Relaxed structures: Ta2TiSi3C6

Biaxial strain was applied to Ta2TiSi3C6 in the (11-20) plane. Positive strain is tensile. Indices refer to the conventional cell of the ordered crystal (P3m1). The atoms and the rest of the lattice relaxed, so that the only stress is the imposed one.

Ta2TiSi3C6 (P3m1), relaxed in PBEsol:
{"group": "P3m1", "cell": {"a": 3.196, "c": 16.195}, "sites": [["C", "1a", 0, 0, 0.2231], ["C", "1a", 0, 0, 0.5284], ["C", "1b", "1/3", "2/3", 0.376], ["C", "1b", "1/3", "2/3", 0.884], ["C", "1c", "2/3", "1/3", 0.035], ["C", "1c", "2/3", "1/3", 0.7027], ["Si", "1a", 0, 0, 0.3422], ["Si", "1b", "1/3", "2/3", 0.0024], ["Si", "1b", "1/3", "2/3", 0.4964], ["Ta", "1c", "2/3", "1/3", 0.1689], ["Ta", "1c", "2/3", "1/3", 0.8286], ["Ti", "1a", 0, 0, 0.6585]]}

Ta2TiSi3C6 (P3m1), relaxed in HSE06:
{"group": "P3m1", "cell": {"a": 3.206, "c": 16.174}, "sites": [["C", "1a", 0, 0, 0.2229], ["C", "1a", 0, 0, 0.5287], ["C", "1b", "1/3", "2/3", 0.376], ["C", "1b", "1/3", "2/3", 0.8832], ["C", "1c", "2/3", "1/3", 0.0344], ["C", "1c", "2/3", "1/3", 0.7026], ["Si", "1a", 0, 0, 0.3423], ["Si", "1b", "1/3", "2/3", 0.0021], ["Si", "1b", "1/3", "2/3", 0.4962], ["Ta", "1c", "2/3", "1/3", 0.1693], ["Ta", "1c", "2/3", "1/3", 0.8291], ["Ti", "1a", 0, 0, 0.6593]]}

Ta2TiSi3C6 (P3m1), relaxed in HSEsol:
{"group": "P3m1", "cell": {"a": 3.191, "c": 16.094}, "sites": [["C", "1a", 0, 0, 0.2228], ["C", "1a", 0, 0, 0.5289], ["C", "1b", "1/3", "2/3", 0.3761], ["C", "1b", "1/3", "2/3", 0.8831], ["C", "1c", "2/3", "1/3", 0.0344], ["C", "1c", "2/3", "1/3", 0.7024], ["Si", "1a", 0, 0, 0.3425], ["Si", "1b", "1/3", "2/3", 0.0021], ["Si", "1b", "1/3", "2/3", 0.4965], ["Ta", "1c", "2/3", "1/3", 0.1692], ["Ta", "1c", "2/3", "1/3", 0.829], ["Ti", "1a", 0, 0, 0.6593]]}

Ta2TiSi3C6 (P3m1), +1% biaxial strain in the (11-20) plane, relaxed in r2SCAN:
{"group": "Cm", "cell": {"a": 5.614, "b": 3.191, "c": 16.391, "beta": 90.0}, "sites": [["C", "2a", 0.0008, 0, 0.4717], ["C", "2a", 0.0009, 0, 0.7771], ["C", "2a", 0.1633, 0.5, 0.1159], ["C", "2a", 0.1699, 0.5, 0.6244], ["C", "2a", 0.3314, 0, 0.2962], ["C", "2a", 0.3329, 0, 0.9649], ["Si", "2a", 0.0024, 0, 0.6587], ["Si", "2a", 0.1653, 0.5, 0.9978], ["Si", "2a", 0.1683, 0.5, 0.5045], ["Ta", "2a", 0.3321, 0, 0.8309], ["Ta", "2a", 0.3325, 0, 0.1708], ["Ti", "2a", 0.0002, 0, 0.341]]}

Ta2TiSi3C6 (P3m1), +1% biaxial strain in the (11-20) plane, relaxed in PBEsol:
{"group": "Cm", "cell": {"a": 5.592, "b": 3.176, "c": 16.357, "beta": 90.0}, "sites": [["C", "2a", 0.0007, 0, 0.4716], ["C", "2a", 0.0011, 0, 0.777], ["C", "2a", 0.1632, 0.5, 0.1159], ["C", "2a", 0.1703, 0.5, 0.6241], ["C", "2a", 0.3311, 0, 0.2967], ["C", "2a", 0.333, 0, 0.9645], ["Si", "2a", 0.0026, 0, 0.6581], ["Si", "2a", 0.1651, 0.5, 0.9977], ["Si", "2a", 0.1685, 0.5, 0.504], ["Ta", "2a", 0.3322, 0, 0.8311], ["Ta", "2a", 0.3323, 0, 0.1715], ["Ti", "2a", 0.4999, 0.5, 0.3415]]}

Ta2TiSi3C6 (P3m1), +1% biaxial strain in the (11-20) plane, relaxed in HSE06:
{"group": "Cm", "cell": {"a": 5.609, "b": 3.186, "c": 16.334, "beta": 90.0}, "sites": [["C", "2a", 0.0008, 0, 0.7772], ["C", "2a", 0.0017, 0, 0.4713], ["C", "2a", 0.1622, 0.5, 0.1168], ["C", "2a", 0.1705, 0.5, 0.6241], ["C", "2a", 0.331, 0, 0.297], ["C", "2a", 0.3329, 0, 0.9652], ["Si", "2a", 0.0029, 0, 0.658], ["Si", "2a", 0.1651, 0.5, 0.998], ["Si", "2a", 0.1691, 0.5, 0.5041], ["Ta", "2a", 0.332, 0, 0.8307], ["Ta", "2a", 0.332, 0, 0.1709], ["Ti", "2a", 0.4998, 0.5, 0.3407]]}

Ta2TiSi3C6 (P3m1), +1% biaxial strain in the (11-20) plane, relaxed in HSEsol:
{"group": "Cm", "cell": {"a": 5.583, "b": 3.171, "c": 16.254, "beta": 90.0}, "sites": [["C", "2a", 0.0007, 0, 0.7772], ["C", "2a", 0.0018, 0, 0.4711], ["C", "2a", 0.1621, 0.5, 0.1168], ["C", "2a", 0.1707, 0.5, 0.624], ["C", "2a", 0.3309, 0, 0.2971], ["C", "2a", 0.3328, 0, 0.9652], ["Si", "2a", 0.003, 0, 0.6579], ["Si", "2a", 0.1649, 0.5, 0.998], ["Si", "2a", 0.1693, 0.5, 0.5038], ["Ta", "2a", 0.3319, 0, 0.1711], ["Ta", "2a", 0.332, 0, 0.8308], ["Ti", "2a", 0.4998, 0.5, 0.3407]]}

Ta2TiSi3C6 (P3m1), +2% biaxial strain in the (11-20) plane, relaxed in r2SCAN:
{"group": "Cm", "cell": {"a": 5.67, "b": 3.174, "c": 16.554, "beta": 90.0}, "sites": [["C", "2a", 0.0013, 0, 0.4717], ["C", "2a", 0.0018, 0, 0.7772], ["C", "2a", 0.1608, 0.5, 0.1159], ["C", "2a", 0.1723, 0.5, 0.6245], ["C", "2a", 0.33, 0, 0.2958], ["C", "2a", 0.3325, 0, 0.9646], ["Si", "2a", 0.0043, 0, 0.659], ["Si", "2a", 0.1642, 0.5, 0.9979], ["Si", "2a", 0.1694, 0.5, 0.5047], ["Ta", "2a", 0.3311, 0, 0.8309], ["Ta", "2a", 0.3321, 0, 0.1708], ["Ti", "2a", 0.0004, 0, 0.3408]]}

Ta2TiSi3C6 (P3m1), +2% biaxial strain in the (11-20) plane, relaxed in PBEsol:
{"group": "Cm", "cell": {"a": 5.647, "b": 3.159, "c": 16.519, "beta": 90.0}, "sites": [["C", "2a", 0.0011, 0, 0.4715], ["C", "2a", 0.0021, 0, 0.7771], ["C", "2a", 0.1606, 0.5, 0.1159], ["C", "2a", 0.1731, 0.5, 0.6242], ["C", "2a", 0.3293, 0, 0.2962], ["C", "2a", 0.3325, 0, 0.9642], ["Si", "2a", 0.0045, 0, 0.6585], ["Si", "2a", 0.1638, 0.5, 0.9978], ["Si", "2a", 0.1698, 0.5, 0.5043], ["Ta", "2a", 0.3313, 0, 0.8312], ["Ta", "2a", 0.3319, 0, 0.1716], ["Ti", "2a", 0.5, 0.5, 0.3414]]}

Ta2TiSi3C6 (P3m1), +2% biaxial strain in the (11-20) plane, relaxed in HSE06:
{"group": "Cm", "cell": {"a": 5.664, "b": 3.17, "c": 16.496, "beta": 90.0}, "sites": [["C", "2a", 0.0011, 0, 0.7773], ["C", "2a", 0.0017, 0, 0.4712], ["C", "2a", 0.1601, 0.5, 0.1168], ["C", "2a", 0.1726, 0.5, 0.6242], ["C", "2a", 0.3299, 0, 0.2965], ["C", "2a", 0.333, 0, 0.9649], ["Si", "2a", 0.0044, 0, 0.6583], ["Si", "2a", 0.1644, 0.5, 0.998], ["Si", "2a", 0.1698, 0.5, 0.5044], ["Ta", "2a", 0.3308, 0, 0.8307], ["Ta", "2a", 0.332, 0, 0.171], ["Ti", "2a", 0.0001, 0, 0.3406]]}

Ta2TiSi3C6 (P3m1), +2% biaxial strain in the (11-20) plane, relaxed in HSEsol:
{"group": "Cm", "cell": {"a": 5.638, "b": 3.155, "c": 16.414, "beta": 90.0}, "sites": [["C", "2a", 0.001, 0, 0.7773], ["C", "2a", 0.0018, 0, 0.471], ["C", "2a", 0.16, 0.5, 0.1169], ["C", "2a", 0.1729, 0.5, 0.6241], ["C", "2a", 0.3298, 0, 0.2967], ["C", "2a", 0.3331, 0, 0.9649], ["Si", "2a", 0.0045, 0, 0.6581], ["Si", "2a", 0.1643, 0.5, 0.998], ["Si", "2a", 0.17, 0.5, 0.5041], ["Ta", "2a", 0.3307, 0, 0.8308], ["Ta", "2a", 0.3319, 0, 0.1712], ["Ti", "2a", 0.0001, 0, 0.3406]]}

Ta2TiSi3C6 (P3m1), +3% biaxial strain in the (11-20) plane, relaxed in r2SCAN:
{"group": "Cm", "cell": {"a": 5.725, "b": 3.16, "c": 16.716, "beta": 90.0}, "sites": [["C", "2a", 0.0013, 0, 0.4716], ["C", "2a", 0.0024, 0, 0.7774], ["C", "2a", 0.1592, 0.5, 0.116], ["C", "2a", 0.174, 0.5, 0.6247], ["C", "2a", 0.3287, 0, 0.2953], ["C", "2a", 0.3322, 0, 0.9643], ["Si", "2a", 0.0056, 0, 0.6592], ["Si", "2a", 0.1636, 0.5, 0.998], ["Si", "2a", 0.1698, 0.5, 0.505], ["Ta", "2a", 0.3301, 0, 0.8309], ["Ta", "2a", 0.3324, 0, 0.1708], ["Ti", "2a", 0.0006, 0, 0.3406]]}

Ta2TiSi3C6 (P3m1), +3% biaxial strain in the (11-20) plane, relaxed in PBEsol:
{"group": "Cm", "cell": {"a": 5.702, "b": 3.144, "c": 16.681, "beta": 90.0}, "sites": [["C", "2a", 0.0012, 0, 0.4714], ["C", "2a", 0.0029, 0, 0.7773], ["C", "2a", 0.1588, 0.5, 0.116], ["C", "2a", 0.1751, 0.5, 0.6244], ["C", "2a", 0.3281, 0, 0.2957], ["C", "2a", 0.3321, 0, 0.9638], ["Si", "2a", 0.006, 0, 0.6588], ["Si", "2a", 0.1628, 0.5, 0.9979], ["Si", "2a", 0.1705, 0.5, 0.5045], ["Ta", "2a", 0.3304, 0, 0.8312], ["Ta", "2a", 0.332, 0, 0.1715], ["Ti", "2a", 0.0002, 0, 0.3411]]}

Ta2TiSi3C6 (P3m1), +3% biaxial strain in the (11-20) plane, relaxed in HSE06:
{"group": "Cm", "cell": {"a": 5.72, "b": 3.157, "c": 16.658, "beta": 90.0}, "sites": [["C", "2a", 0.0014, 0, 0.4712], ["C", "2a", 0.0014, 0, 0.7774], ["C", "2a", 0.159, 0.5, 0.1169], ["C", "2a", 0.1741, 0.5, 0.6243], ["C", "2a", 0.329, 0, 0.296], ["C", "2a", 0.3332, 0, 0.9647], ["Si", "2a", 0.0054, 0, 0.6585], ["Si", "2a", 0.1641, 0.5, 0.998], ["Si", "2a", 0.1699, 0.5, 0.5046], ["Ta", "2a", 0.3296, 0, 0.8307], ["Ta", "2a", 0.3325, 0, 0.171], ["Ti", "2a", 0.0004, 0, 0.3404]]}

Ta2TiSi3C6 (P3m1), +3% biaxial strain in the (11-20) plane, relaxed in HSEsol:
{"group": "Cm", "cell": {"a": 5.693, "b": 3.141, "c": 16.575, "beta": 90.0}, "sites": [["C", "2a", 0.0013, 0, 0.7775], ["C", "2a", 0.0014, 0, 0.471], ["C", "2a", 0.1588, 0.5, 0.117], ["C", "2a", 0.1744, 0.5, 0.6242], ["C", "2a", 0.3289, 0, 0.2962], ["C", "2a", 0.3332, 0, 0.9646], ["Si", "2a", 0.0055, 0, 0.6584], ["Si", "2a", 0.1639, 0.5, 0.998], ["Si", "2a", 0.1702, 0.5, 0.5044], ["Ta", "2a", 0.3295, 0, 0.8308], ["Ta", "2a", 0.3324, 0, 0.1712], ["Ti", "2a", 0.0004, 0, 0.3405]]}

Ta2TiSi3C6 (P3m1), +3% biaxial strain in the (11-20) plane, other dimensions held, relaxed in r2SCAN:
{"group": "Cm", "cell": {"a": 5.725, "b": 3.209, "c": 16.716, "beta": 90.0}, "sites": [["C", "2a", 0.0011, 0, 0.4714], ["C", "2a", 0.0016, 0, 0.778], ["C", "2a", 0.1616, 0.5, 0.1166], ["C", "2a", 0.1715, 0.5, 0.6247], ["C", "2a", 0.3303, 0, 0.2952], ["C", "2a", 0.3324, 0, 0.9645], ["Si", "2a", 0.0039, 0, 0.6593], ["Si", "2a", 0.1646, 0.5, 0.9982], ["Si", "2a", 0.1687, 0.5, 0.5047], ["Ta", "2a", 0.3312, 0, 0.8308], ["Ta", "2a", 0.3325, 0, 0.1705], ["Ti", "2a", 0.0004, 0, 0.3399]]}

Ta2TiSi3C6 (P3m1), +3% biaxial strain in the (11-20) plane, other dimensions held, relaxed in PBEsol:
{"group": "Cm", "cell": {"a": 5.702, "b": 3.196, "c": 16.681, "beta": 90.0}, "sites": [["C", "2a", 0.0011, 0, 0.4712], ["C", "2a", 0.0019, 0, 0.778], ["C", "2a", 0.1613, 0.5, 0.1166], ["C", "2a", 0.1721, 0.5, 0.6245], ["C", "2a", 0.33, 0, 0.2956], ["C", "2a", 0.3323, 0, 0.9641], ["Si", "2a", 0.0041, 0, 0.6589], ["Si", "2a", 0.1642, 0.5, 0.9981], ["Si", "2a", 0.1692, 0.5, 0.5042], ["Ta", "2a", 0.3314, 0, 0.8311], ["Ta", "2a", 0.3322, 0, 0.1712], ["Ti", "2a", 0.0003, 0, 0.3404]]}

Ta2TiSi3C6 (P3m1), +3% biaxial strain in the (11-20) plane, other dimensions held, relaxed in HSE06:
{"group": "Cm", "cell": {"a": 5.72, "b": 3.206, "c": 16.658, "beta": 90.0}, "sites": [["C", "2a", 0.0011, 0, 0.778], ["C", "2a", 0.0016, 0, 0.471], ["C", "2a", 0.161, 0.5, 0.1174], ["C", "2a", 0.1718, 0.5, 0.6243], ["C", "2a", 0.3302, 0, 0.2959], ["C", "2a", 0.3329, 0, 0.9648], ["Si", "2a", 0.0039, 0, 0.6586], ["Si", "2a", 0.1648, 0.5, 0.9983], ["Si", "2a", 0.1692, 0.5, 0.5043], ["Ta", "2a", 0.3311, 0, 0.8306], ["Ta", "2a", 0.3323, 0, 0.1708], ["Ti", "2a", 0.0002, 0, 0.3396]]}

Ta2TiSi3C6 (P3m1), +3% biaxial strain in the (11-20) plane, other dimensions held, relaxed in HSEsol:
{"group": "Cm", "cell": {"a": 5.693, "b": 3.191, "c": 16.575, "beta": 90.0}, "sites": [["C", "2a", 0.0011, 0, 0.7781], ["C", "2a", 0.0016, 0, 0.4708], ["C", "2a", 0.1608, 0.5, 0.1175], ["C", "2a", 0.172, 0.5, 0.6242], ["C", "2a", 0.3301, 0, 0.2961], ["C", "2a", 0.3329, 0, 0.9648], ["Si", "2a", 0.004, 0, 0.6585], ["Si", "2a", 0.1647, 0.5, 0.9983], ["Si", "2a", 0.1694, 0.5, 0.504], ["Ta", "2a", 0.331, 0, 0.8307], ["Ta", "2a", 0.3323, 0, 0.171], ["Ti", "2a", 0.0001, 0, 0.3397]]}
